Relaxed structures: Al4C2SSe

In Al4C2SSe, every Al atom was replaced by Ga or In. Each began in the structure of Al4C2SSe, and the atoms and the lattice relaxed within its symmetry.

Al4C2SSe (I-4), relaxed in vdW-DF3-opt2 (Quantum ESPRESSO):
{"group": "I-4", "cell": {"a": 5.117, "c": 9.76}, "sites": [["Al", "8g", 0.1684, 0.2445, 0.8726], ["C", "2a", 0, 0, 0], ["C", "2d", 0, 0.5, 0.75], ["S", "2c", 0, 0.5, 0.25], ["Se", "2b", 0, 0, 0.5]]}

Al4C2SSe (I-4), relaxed in HSE12s (VASP):
{"group": "I-4", "cell": {"a": 5.075, "c": 9.701}, "sites": [["Al", "8g", 0.1687, 0.2448, 0.8727], ["C", "2a", 0, 0, 0], ["C", "2d", 0, 0.5, 0.75], ["S", "2c", 0, 0.5, 0.25], ["Se", "2b", 0, 0, 0.5]]}

Ga4C2SSe (I-4), relaxed in PBEsol (Quantum ESPRESSO):
{"group": "I-4", "cell": {"a": 5.136, "c": 9.847}, "sites": [["C", "2a", 0, 0, 0], ["C", "2d", 0, 0.5, 0.75], ["Ga", "8g", 0.1686, 0.2451, 0.8729], ["S", "2c", 0, 0.5, 0.25], ["Se", "2b", 0, 0, 0.5]]}

Ga4C2SSe (I-4), relaxed in vdW-DF3-opt2 (Quantum ESPRESSO):
{"group": "I-4", "cell": {"a": 5.171, "c": 9.9}, "sites": [["C", "2a", 0, 0, 0], ["C", "2d", 0, 0.5, 0.75], ["Ga", "8g", 0.168, 0.2452, 0.873], ["S", "2c", 0, 0.5, 0.25], ["Se", "2b", 0, 0, 0.5]]}

Ga4C2SSe (I-4), relaxed in HSE12s (VASP):
{"group": "I-4", "cell": {"a": 5.145, "c": 9.848}, "sites": [["C", "2a", 0, 0, 0], ["C", "2d", 0, 0.5, 0.75], ["Ga", "8g", 0.1682, 0.2455, 0.873], ["S", "2c", 0, 0.5, 0.25], ["Se", "2b", 0, 0, 0.5]]}

In4C2SSe (I-4), relaxed in vdW-DF3-opt2 (Quantum ESPRESSO):
{"group": "I-4", "cell": {"a": 5.651, "c": 10.778}, "sites": [["C", "2a", 0, 0, 0], ["C", "2d", 0, 0.5, 0.75], ["In", "8g", 0.1731, 0.2452, 0.8728], ["S", "2c", 0, 0.5, 0.25], ["Se", "2b", 0, 0, 0.5]]}

In4C2SSe (I-4), relaxed in HSE12s (VASP):
{"group": "I-4", "cell": {"a": 5.619, "c": 10.72}, "sites": [["C", "2a", 0, 0, 0], ["C", "2d", 0, 0.5, 0.75], ["In", "8g", 0.1732, 0.2455, 0.8729], ["S", "2c", 0, 0.5, 0.25], ["Se", "2b", 0, 0, 0.5]]}

Ga4C2SSe (I-4), held on the lattice of Al4C2SSe, relaxed in vdW-DF3-opt2 (Quantum ESPRESSO):
{"group": "I-4", "cell": {"a": 5.117, "c": 9.76}, "sites": [["C", "2a", 0, 0, 0], ["C", "2d", 0, 0.5, 0.75], ["Ga", "8g", 0.169, 0.245, 0.8728], ["S", "2c", 0, 0.5, 0.25], ["Se", "2b", 0, 0, 0.5]]}

Ga4C2SSe (I-4), held on the lattice of Al4C2SSe, relaxed in HSE12s (VASP):
{"group": "I-4", "cell": {"a": 5.077, "c": 9.701}, "sites": [["C", "2a", 0, 0, 0], ["C", "2d", 0, 0.5, 0.75], ["Ga", "8g", 0.1693, 0.2451, 0.8729], ["S", "2c", 0, 0.5, 0.25], ["Se", "2b", 0, 0, 0.5]]}
